Computed properties of CaRuSi2 (P4/mmm)

CaRuSi2 was derived from CaRuGa2 (P4/mmm) by replacing Ga by Si.

Our DFT code relaxed the cell in r2SCAN, with our DFT code's soft PAW datasets, plane waves to 500 eV, Gaussian smearing of 0.1 eV. A copy was also relaxed with the hybrid HSE06 (our DFT code).

Computing times, on virtual CPUs of a shared AMD EPYC server
Method | k-points | One run
r2SCAN (our DFT code) | 11×11×5 | 16 s on 1 CPU
SCAN (VASP) | 11×11×5 | not given
HSE06 (our DFT code) | 9×9×4 | 29 s on 2 CPUs
HSE12+SOC (our DFT code) | 9×9×4 | 69 s on 6 CPUs
PBEsol+DMFT (w2dynamics) | 16×16×6 | not given
One run is the wall time to compute the 4-atom cell from scratch, at fixed geometry with those k-points, plus any analysis of its bands, orbitals and charges, which differs between methods. DMFT's k-points and times are for primitive cells, which can have fewer atoms, and one run covers its bands and all the iterations of its loop.

The plasma energy is the unscreened one, from the bands' slopes on the Fermi surface, which was sampled on a fine grid of its own, and not on the k-mesh. It is not the plasmon's energy, which is shifted by transitions between bands. Among metals that have been measured, Drude fits to optical data mostly come within 10% of such values for simple and noble metals. They are up to about 40% lower for transition metals and their compounds, and lower still for strongly correlated ones. The mean over directions is a root mean square. The product ρλ of resistivity and mean free path follows from the Fermi surface alone, which was sampled on a fine grid of its own, and not on the k-mesh. It assumes one mean free path λ for all electrons, and gives neither ρ nor λ by itself. The smaller it is, the less resistivity a thin film's or wire's surfaces add. As a guide to real films it is rough: among metals that have been measured, fits to resistivity against thickness match it for some, and are larger for most, at times tenfold. The mean over directions is a harmonic one. HSE06 tends to make a metal's bands too wide and its moments too large, so a GGA is often nearer to measurement.

Property | r2SCAN | HSE06
Formation energy (eV/atom) | −0.384 | −0.439
Volume per atom (Å³) | 16.25 | 16.10
Drude plasma energy (mean over directions), in eV | 3.64 | n/a
Resistivity times mean free path, ρλ (mean over directions), in 10⁻¹⁶ Ω m² | 15.5 | n/a

It has no band gap in r2SCAN, and the states at the Fermi level are mainly Ru d and Si p. It has none in HSE06 or HSE12+SOC either. Dynamical mean-field theory (PBEsol+DMFT in w2dynamics; U = 4.7 eV and J = 0.62 eV on Ru d) describes the paramagnet at 600 K. Such results depend on U and J. The paramagnet is a Fermi liquid. It has a mass enhancement of 1.2 and no large unscreened d moment.

At 0 K, PBEsol in our DFT code finds an imaginary vibration in a supercell of 128 atoms, which may only come from too few k-points, though SOGGA11 in the program VASP finds no imaginary vibration at the zone centre.

The crystal is tetragonal (P4/mmm). Its primitive cell in POSCAR format:
CaRuSi2
1.0
2.9911 0 0
0 2.9911 0
0 0 7.2655
Ca Si Ru
1 2 1
Direct
0 0 0
0.5 0.5 0.3059
0.5 0.5 0.6941
0 0 0.5